Relaxed structures: RuAl2N3

Films of RuAl2N3 with (010) faces were cut to different thicknesses. Each has the bulk's composition, and bare surfaces. The in-plane lattice was held at the bulk's, and all atoms relaxed.

The (010) surface of RuAl2N3 (Pmmn), 4.2 Å film, relaxed in PBEsol (Quantum ESPRESSO):
12
Lattice="8.8566 0 0 0 2.8719 0 0 0 15.0752" pbc="T T F"
N 0.679 1.436 6.444
N 3.558 1.436 6.362
Al 2.041 0 6.546
Ru 4.992 0 6.633
Al 8.082 0 6.563
N 6.724 1.436 6.581
Ru 3.865 1.436 8.443
N 2.133 0 8.494
Al 0.774 1.436 8.513
Al 6.816 1.436 8.529
N 8.178 0 8.631
N 5.299 0 8.713

The (010) surface of RuAl2N3 (Pmmn), 6.2 Å film, relaxed in PBEsol (Quantum ESPRESSO):
18
Lattice="8.8566 0 0 0 2.8719 0 0 0 17.1504" pbc="T T F"
Ru 5.047 0 6.455
N 0.675 1.436 6.511
N 3.51 1.436 6.475
N 6.684 1.436 6.538
Al 2.074 0 6.62
Al 8.086 0 6.568
N 2.112 0 8.575
N 5.336 0 8.575
N 8.137 0 8.575
Al 0.709 1.436 8.575
Ru 3.897 1.436 8.575
Al 6.735 1.436 8.575
Al 2.074 0 10.53
Al 8.086 0 10.583
N 0.675 1.436 10.64
N 6.684 1.436 10.612
Ru 5.047 0 10.695
N 3.51 1.436 10.676

The (010) surface of RuAl2N3 (Pmmn), 8.3 Å film, relaxed in PBEsol (Quantum ESPRESSO):
24
Lattice="8.8566 0 0 0 2.8719 0 0 0 19.2256" pbc="T T F"
N 3.542 1.436 6.437
Ru 5.062 0 6.46
N 0.712 1.436 6.537
Al 2.09 0 6.631
Al 8.11 0 6.598
N 6.74 1.436 6.575
N 5.376 0 8.547
Ru 3.933 1.436 8.521
N 2.164 0 8.601
N 8.177 0 8.611
Al 0.751 1.436 8.593
Al 6.78 1.436 8.596
Al 2.076 0 10.629
Al 8.105 0 10.633
N 0.679 1.436 10.614
N 6.693 1.436 10.625
Ru 4.924 0 10.705
N 3.48 1.436 10.679
Al 0.747 1.436 12.628
Al 6.767 1.436 12.594
N 2.117 0 12.651
N 8.145 0 12.689
N 5.315 0 12.789
Ru 3.794 1.436 12.766
